Relaxed structures: Si

Films of Si with (110) faces were cut to different thicknesses. Hydrogen caps every broken bond. The in-plane lattice was held at the bulk's, and all atoms relaxed.

The (110) surface of Si (Fd-3m), 5.8 Å film, hydrogen-capped, relaxed in PBE (GPAW):
10
Lattice="3.8716 0 0 0 5.4753 0 0 0 19.2722" pbc="T T F"
H 0 2.23 6.494
H 1.936 4.615 6.494
Si 1.936 0.013 7.722
Si 0 1.356 7.722
Si 0 2.74 9.636
Si 1.936 4.104 9.636
Si 1.936 0.013 11.55
Si 0 1.356 11.55
H 0 2.23 12.778
H 1.936 4.615 12.778

The (110) surface of Si (Fd-3m), 9.7 Å film, hydrogen-capped, relaxed in PBE (GPAW):
14
Lattice="3.8716 0 0 0 5.4753 0 0 0 23.1438" pbc="T T F"
H 0 2.228 6.494
H 1.936 4.616 6.494
Si 1.936 0.013 7.723
Si 0 1.356 7.723
Si 0 2.739 9.64
Si 1.936 4.105 9.64
Si 1.936 0 11.572
Si 0 1.369 11.572
Si 0 2.739 13.504
Si 1.936 4.105 13.504
Si 1.936 0.013 15.421
Si 0 1.356 15.421
H 0 2.228 16.65
H 1.936 4.616 16.65

The (110) surface of Si (Fd-3m), 13.6 Å film, hydrogen-capped, relaxed in PBE (GPAW):
18
Lattice="3.8716 0 0 0 5.4753 0 0 0 27.0155" pbc="T T F"
H 0 2.228 6.494
H 1.936 4.616 6.494
Si 1.936 0.013 7.723
Si 0 1.356 7.723
Si 0 2.739 9.641
Si 1.936 4.105 9.641
Si 1.936 0 11.573
Si 0 1.369 11.573
Si 0 2.738 13.508
Si 1.936 4.107 13.508
Si 1.936 0 15.442
Si 0 1.369 15.442
Si 0 2.739 17.375
Si 1.936 4.105 17.375
Si 1.936 0.013 19.292
Si 0 1.356 19.292
H 0 2.228 20.521
H 1.936 4.616 20.521

The (110) surface of Si (Fd-3m), 17.4 Å film, hydrogen-capped, relaxed in PBE (GPAW):
22
Lattice="3.8716 0 0 0 5.4753 0 0 0 30.8872" pbc="T T F"
H 0 2.228 6.494
H 1.936 4.616 6.494
Si 1.936 0.013 7.724
Si 0 1.356 7.724
Si 0 2.739 9.641
Si 1.936 4.105 9.641
Si 1.936 0 11.574
Si 0 1.369 11.574
Si 0 2.738 13.508
Si 1.936 4.106 13.508
Si 1.936 0 15.444
Si 0 1.369 15.444
Si 0 2.738 17.379
Si 1.936 4.106 17.379
Si 1.936 0 19.314
Si 0 1.369 19.314
Si 0 2.739 21.246
Si 1.936 4.105 21.246
Si 1.936 0.013 23.164
Si 0 1.356 23.164
H 0 2.228 24.393
H 1.936 4.616 24.393
